Orthorhombic Sc2AuCdGe2 from first principles

This crystal was built from Sc2AuAlGe2 (Pmm2; itself made from GdZnSi by substitution) by replacing Al by Cd.

PBEsol: plane-wave DFT (VASP), gave the structure
MACE-MPA-0: machine-learned potential, relaxed for itself

Computing times, on virtual CPUs of a shared server
Method | k-points | One run
PBEsol (VASP) | 9×13×5 | 2.8 min on 2 CPUs
rSCAN (VASP) | 9×13×5 | 6.9 min on 4 CPUs
MACE-MPA-0 | n/a | under 1 s on 1 CPU
One run is the wall time to compute the 6-atom cell from scratch, at fixed geometry with those k-points, plus any analysis of its bands, orbitals and charges, which differs between methods.

A machine-learned potential finds that this structure, once disturbed, distorts and gains at least 18 meV per atom. The density of states is a broadened average over interpolated bands, and can be 20% or more from the value at the Fermi level itself.

The crystal is orthorhombic (Pmm2). Its primitive cell in POSCAR format:
Sc2AuCdGe2
1.0
0 4.4376 0
3.2166 0 0
0 0 -7.7277
Cd Sc Ge Au
1 2 2 1
Direct
0.5 0.5 0.1665
0 0 0.3413
0.5 0 0.8272
0 0.5 0.9938
0.5 0.5 0.5049
0 0.5 0.6662

Formation energy (eV/atom): PBEsol gives −0.536, MACE-MPA-0 gives −0.481
Volume per atom (Å³): PBEsol gives 18.38, MACE-MPA-0 gives 19.64
Bulk modulus (GPa): MACE-MPA-0 gives 85
Density of states at E_F (states/eV per atom): PBEsol gives 0.50

It has no band gap in PBEsol, and the states at the Fermi level are mainly Sc d. Local-orbital vdW-DF in the program SIESTA has no result, as it relaxes the crystal to another structure.

At 0 K, MACE-MPA-0 finds it unstable, with imaginary vibration in a supercell of 48 atoms (down to 66i cm⁻¹).